Relaxed structures: GaAlP2

Shear strain was applied to GaAlP2 between [0001] and [1-100]. The strain is the decrease of the right angle between them, in hundredths of a radian. Only the atoms relaxed in the strained cells.

GaAlP2 (R3m), +1.2% shear strain between [0001] and [1-100], relaxed in PBEsol (VASP):
{"group": "Cm", "cell": {"a": 6.648, "b": 3.838, "c": 6.786, "beta": 108.37}, "sites": [["Al", "2a", 0.4336, 0, 0.3053], ["Ga", "2a", 0.0664, 0.5, 0.6945], ["P", "2a", 0.0567, 0, 0.1718], ["P", "2a", 0.4433, 0.5, 0.8284]]}

GaAlP2 (R3m), +2.4% shear strain between [0001] and [1-100], relaxed in PBEsol (VASP):
{"group": "Cm", "cell": {"a": 6.649, "b": 3.838, "c": 6.762, "beta": 107.75}, "sites": [["Al", "2a", 0.4322, 0, 0.3053], ["Ga", "2a", 0.0679, 0.5, 0.6945], ["P", "2a", 0.0561, 0, 0.1718], ["P", "2a", 0.4438, 0.5, 0.8283]]}

GaAlP2 (R3m), +3.6% shear strain between [0001] and [1-100], relaxed in PBEsol (VASP):
{"group": "Cm", "cell": {"a": 6.649, "b": 3.838, "c": 6.737, "beta": 107.13}, "sites": [["Al", "2a", 0.4307, 0, 0.3054], ["Ga", "2a", 0.0694, 0.5, 0.6944], ["P", "2a", 0.0555, 0, 0.1719], ["P", "2a", 0.4444, 0.5, 0.8283]]}
